Magnetic moments of Li5Mn3Si2O10 (P1)

The starting structure is that of Li5Fe3Sn2O10 (P-1), with Fe replaced by Mn, and Sn replaced by Si.

VASP relaxed the atoms and the lattice in PBE+U, with PBE PAW potentials (Li_sv, O, Si, Mn_pv), a 520 eV cutoff, Gaussian smearing of 0.05 eV, U = 3.9 eV on Mn d and 5×5×3 k-points along the computed cell's own vectors. r2SCAN was run once at that geometry, with no U, from the same starting spins. The spins are collinear and spin–orbit coupling is left out, so no moment has an orbital part. An atom's moment is the part within a sphere round it, so the atoms' moments needn't add up to the cell's. In a test, such moments on V to Ni lay typically 0.2 to 0.4 μB from measured ordered moments. In a test, a search of spin orders like the one below ended with antiparallel spins for three in four known antiferromagnets, and with parallel ones for seven in eight ferromagnets.

Computing times, on virtual CPUs of a shared Intel Xeon server
Method | k-points | Work | Runs | Total CPU time
PBE+U (VASP) | 5×5×3 | 1 cell of 20 atoms, relaxed | 7 | 1.9 h
r2SCAN (VASP) | 5×5×3 | 1 cell of 20 atoms, fixed geometry | 1 | 39 min
A total includes any relaxation, mostly from another method's geometry, and further runs for band edges, spin states, other properties or references, whose cells and meshes can differ.

The relaxed crystal lies within 0.1 Å of the higher symmetry P-1. In a test of crystals so near a higher symmetry, about one in twenty had stopped over 1 meV per atom short of its minimum. The PBE+U formation energy is against the pure elements, each relaxed by the same method but with no U on Mn. It includes the fitted corrections of Wang et al. (2021) that the Materials Project uses: −0.687 eV for each O and −1.668 eV for each Mn. In a test on known compounds, such values lay typically 0.05 eV per atom from measured enthalpies, and over 0.18 in one case of ten. It doesn't show whether the crystal is stable against other compounds.

The crystal is triclinic (P1). Its 20-atom cell in extended XYZ format, in Å:
20
Lattice="5.1286 0.0626 0.0947 0.9465 5.0959 0.0059 2.6093 1.9989 7.0053" pbc="T T T"
Li 4.332 4.826 2.873
Li 5.208 4.865 5.323
Li 1.79 3.561 3.481
Li 3.474 2.302 1.776
Li 4.361 2.318 4.231
O 4.145 6.513 5.739
O 6.925 5.428 6.45
O 6.353 5.592 3.856
O 2.675 4.543 1.741
O 3.412 4.372 4.591
O 5.268 2.799 2.524
O 6.011 2.581 5.393
O 2.327 1.572 3.25
O 1.748 1.694 0.668
O 4.535 0.665 1.357
Si 2.694 5.98 4.797
Si 5.985 1.196 2.302
Mn 3.514 5.107 0.069
Mn 7.731 3.457 6.358
Mn 0.961 3.72 0.734

Spin moments in μB, in the same order of atoms:
PBE+U: 0.00 0.00 0.00 0.00 0.00 0.03 −0.05 0.00 −0.05 0.02 −0.03 0.00 0.00 0.00 0.02 0.01 0.01 3.95 4.52 −4.56
r2SCAN: 0.00 0.00 0.00 0.00 0.00 0.04 −0.04 0.00 −0.03 0.04 −0.05 0.04 0.00 0.02 0.03 0.02 0.01 3.83 4.38 −4.44

Property | Method and value
Net spin moment of the 20-atom cell | PBE+U gives 4.00 μB, r2SCAN gives 4.00 μB
Formation energy | PBE+U gives −2.459 eV/atom
Volume | PBE+U gives 9.08 Å³ per atom

In PBE+U the state given has antiparallel spins that don't cancel, and a gap at the computed k-points. Its spins started with sizes of 5 μB on Mn. The crystal was first relaxed from a start with parallel spins, and two other patterns of signs were then tried at that geometry. The lower lay 12 meV per atom of Mn below the first state, so it was relaxed in its turn and is the one given. The first had parallel spins, with a net moment of 14.00 μB for this cell. An order that wasn't tried may lie lower. The relaxation kept the symmetry of the atoms and their starting spins. Any distortions of under 0.02 Å were then averaged out. The crystal started in the space group P-1 and ended in P1. That change may belong to this one state at 0 K, and need not be seen in a sample.